Crystal record: TiW2TaC4 (P2/m)

The starting structure is that of TaC (Fm-3m), with 1/2 of the Ta replaced by W and 1/4 of the Ta replaced by Ti in one ordered arrangement.

VASP relaxed the cell in r2SCAN, with PBE PAW potentials (C, Ti_sv, Ta_pv, W_sv), a 520 eV cutoff, Gaussian smearing of 0.1 eV. That geometry also served for the hybrid HSE06 (VASP) and RPA@r2SCAN (VASP).

Computing times, on virtual CPUs of a shared Intel Xeon server
Method | k-points | One run
r2SCAN (VASP) | 7×11×7 | not given
r2SCAN (GPAW) | 7×11×7 | 5.8 min on 8 CPUs
rSCAN (VASP) | 7×11×7 | not given
HSE06 (VASP) | 6×10×6 | not given
RPA@r2SCAN (VASP) | n/a | not given
One run is the wall time to compute the 8-atom cell from scratch, at fixed geometry with those k-points, plus any analysis of its bands, orbitals and charges, which differs between methods. HSE06 (VASP) takes its exact exchange from every second k-point along each axis. The RPA's time for a cell covers about twenty starts of its program, on the primitive cell and several k-meshes, which count as one run.

A machine-learned potential finds that this structure, once disturbed, distorts and gains at least 13 meV per atom. The formation energy's elemental references include diamond-cubic C. The RPA's numerical error is about 5 meV per atom in a crystal with a clear gap and 15 in one without, or at times three times that, so it doesn't resolve smaller differences. HSE06 tends to make a metal's bands too wide and its moments too large, so a GGA is often nearer to measurement. The density of states is a broadened average over interpolated bands, and can be 20% or more from the value at the Fermi level itself.

Formation energy (eV/atom): r2SCAN gives −0.410, RPA@r2SCAN gives −0.395
Volume per atom (Å³): r2SCAN gives 10.51
Density of states at E_F (states/eV per atom): r2SCAN gives 0.34, HSE06 gives 0.26

It has no band gap in r2SCAN, and the states at the Fermi level are mainly W d and Ti d. It has none in HSE06 either.

At 0 K, the machine-learned potential PET-OMat-S finds it unstable, with imaginary vibration at the zone centre (down to 139i cm⁻¹).

The crystal is monoclinic (P2/m). Its primitive cell in POSCAR format:
TiW2TaC4
1.0
5.3636 0 0.0012
0 3.0981 0
-1.7867 0 5.059
C Ti Ta W
4 1 1 2
Direct
0.7472 0 0.2498
0.2528 0 0.7502
0.2532 0.5 0.2509
0.7468 0.5 0.7491
0.5 0.5 0
0 0 0
0.5 0 0.5
0 0.5 0.5